Relaxed structures: HfW

Films of HfW with (100) faces were cut to different thicknesses. Each has the bulk's composition, and bare surfaces. The in-plane lattice was held at the bulk's, and all atoms relaxed.

The (100) surface of HfW (Cmmm), 6.7 Å film, relaxed in PBE (VASP):
8
Lattice="4.6683 0 0 0 4.7455 0 0 0 17.9952" pbc="T T F"
Hf 0 2.373 6.449
W 2.334 0 6.871
W 2.334 2.373 8.112
Hf 0 0 8.167
Hf 0 2.373 9.829
W 2.334 0 9.884
W 2.334 2.373 11.124
Hf 0 0 11.546

The (100) surface of HfW (Cmmm), 8.3 Å film, relaxed in PBE (VASP):
10
Lattice="4.6683 0 0 0 4.7455 0 0 0 19.6603" pbc="T T F"
Hf 0 2.373 6.49
W 2.334 0 6.909
W 2.334 2.373 8.128
Hf 0 0 8.196
W 2.334 0 9.83
Hf 0 2.373 9.83
Hf 0 0 11.465
W 2.334 2.373 11.532
W 2.334 0 12.751
Hf 0 2.373 13.17

The (100) surface of HfW (Cmmm), 10.0 Å film, relaxed in PBE (VASP):
12
Lattice="4.6683 0 0 0 4.7455 0 0 0 21.3254" pbc="T T F"
Hf 0 2.373 6.487
W 2.334 0 6.883
Hf 0 0 8.175
W 2.334 2.373 8.155
W 2.334 0 9.817
Hf 0 2.373 9.819
Hf 0 0 11.506
W 2.334 2.373 11.509
W 2.334 0 13.17
Hf 0 2.373 13.151
W 2.334 2.373 14.443
Hf 0 0 14.838

The (100) surface of HfW (Cmmm), 11.7 Å film, relaxed in PBE (VASP):
14
Lattice="4.6683 0 0 0 4.7455 0 0 0 22.9905" pbc="T T F"
Hf 0 2.373 6.503
W 2.334 0 6.884
W 2.334 2.373 8.142
Hf 0 0 8.2
Hf 0 2.373 9.832
W 2.334 0 9.88
Hf 0 0 11.495
W 2.334 2.373 11.495
W 2.334 0 13.111
Hf 0 2.373 13.158
Hf 0 0 14.791
W 2.334 2.373 14.848
W 2.334 0 16.107
Hf 0 2.373 16.487
